Relaxed structures: Mg4Ta2O9

Biaxial strain was applied to Mg4Ta2O9 in the (11-20) plane. Positive strain is tensile. The atoms and the rest of the lattice relaxed, so that the only stress is the imposed one.

Mg4Ta2O9 (P-3c1), -1.5% biaxial strain in the (11-20) plane, relaxed in r2SCAN (VASP):
{"group": "C2/c", "cell": {"a": 8.789, "b": 5.206, "c": 13.816, "beta": 90.0}, "sites": [["Mg", "8f", 0.1648, 0.4991, 0.1904], ["Mg", "8f", 0.167, 0.4988, 0.9835], ["O", "4e", 0, 0.2859, 0.75], ["O", "8f", 0.014, 0.3342, 0.0845], ["O", "8f", 0.1461, 0.1451, 0.2498], ["O", "8f", 0.1606, 0.1899, 0.5839], ["O", "8f", 0.1749, 0.1459, 0.916], ["Ta", "8f", 0.001, 0.0014, 0.1417]]}

Mg4Ta2O9 (P-3c1), -1.5% biaxial strain in the (11-20) plane, relaxed in PBEsol (Quantum ESPRESSO):
{"group": "C2/c", "cell": {"a": 8.805, "b": 5.218, "c": 13.804, "beta": 90.0}, "sites": [["Mg", "8f", 0.1648, 0.4988, 0.1908], ["Mg", "8f", 0.1671, 0.4987, 0.9829], ["O", "4e", 0, 0.2847, 0.75], ["O", "8f", 0.0141, 0.3332, 0.0847], ["O", "8f", 0.1455, 0.1442, 0.2498], ["O", "8f", 0.1601, 0.1903, 0.5841], ["O", "8f", 0.1747, 0.1456, 0.9157], ["Ta", "8f", 0.001, 0.0012, 0.142]]}

Mg4Ta2O9 (P-3c1), +1.5% biaxial strain in the (11-20) plane, relaxed in r2SCAN (VASP):
{"group": "C2/c", "cell": {"a": 9.056, "b": 5.098, "c": 14.236, "beta": 90.0}, "sites": [["Mg", "8f", 0.1661, 0.4989, 0.9844], ["Mg", "8f", 0.1685, 0.4991, 0.1904], ["O", "4e", 0, 0.2926, 0.25], ["O", "8f", 0.0146, 0.3327, 0.5844], ["O", "8f", 0.1433, 0.1442, 0.7502], ["O", "8f", 0.1585, 0.1871, 0.0851], ["O", "8f", 0.1729, 0.1447, 0.4151], ["Ta", "8f", 0.001, 0.0015, 0.3567]]}

Mg4Ta2O9 (P-3c1), +1.5% biaxial strain in the (11-20) plane, relaxed in PBEsol (Quantum ESPRESSO):
{"group": "C2/c", "cell": {"a": 9.074, "b": 5.106, "c": 14.224, "beta": 90.0}, "sites": [["Mg", "8f", 0.166, 0.4988, 0.9837], ["Mg", "8f", 0.1685, 0.4989, 0.1906], ["O", "4e", 0, 0.2913, 0.25], ["O", "8f", 0.0149, 0.3323, 0.5847], ["O", "8f", 0.1426, 0.1437, 0.7502], ["O", "8f", 0.158, 0.1867, 0.0853], ["O", "8f", 0.1726, 0.1437, 0.4149], ["Ta", "8f", 0.0009, 0.0014, 0.3564]]}

Mg4Ta2O9 (P-3c1), +3% biaxial strain in the (11-20) plane, relaxed in r2SCAN (VASP):
{"group": "C2/c", "cell": {"a": 9.19, "b": 5.045, "c": 14.447, "beta": 90.0}, "sites": [["Mg", "8f", 0.1651, 0.4978, 0.9848], ["Mg", "8f", 0.1702, 0.4981, 0.1905], ["O", "4e", 0, 0.2956, 0.25], ["O", "8f", 0.0147, 0.3319, 0.5845], ["O", "8f", 0.142, 0.1438, 0.7505], ["O", "8f", 0.1572, 0.1863, 0.0858], ["O", "8f", 0.1718, 0.1445, 0.4147], ["Ta", "8f", 0.0019, 0.0031, 0.356]]}

Mg4Ta2O9 (P-3c1), +3% biaxial strain in the (11-20) plane, other dimensions held, relaxed in r2SCAN (VASP):
{"group": "C2/c", "cell": {"a": 9.19, "b": 5.151, "c": 14.447, "beta": 90.0}, "sites": [["Mg", "8f", 0.1657, 0.4987, 0.9844], ["Mg", "8f", 0.1686, 0.4993, 0.1911], ["O", "4e", 0, 0.2911, 0.25], ["O", "8f", 0.0149, 0.3288, 0.5848], ["O", "8f", 0.1421, 0.143, 0.7503], ["O", "8f", 0.1564, 0.1869, 0.0857], ["O", "8f", 0.171, 0.1435, 0.4146], ["Ta", "8f", 0.0011, 0.0022, 0.3562]]}
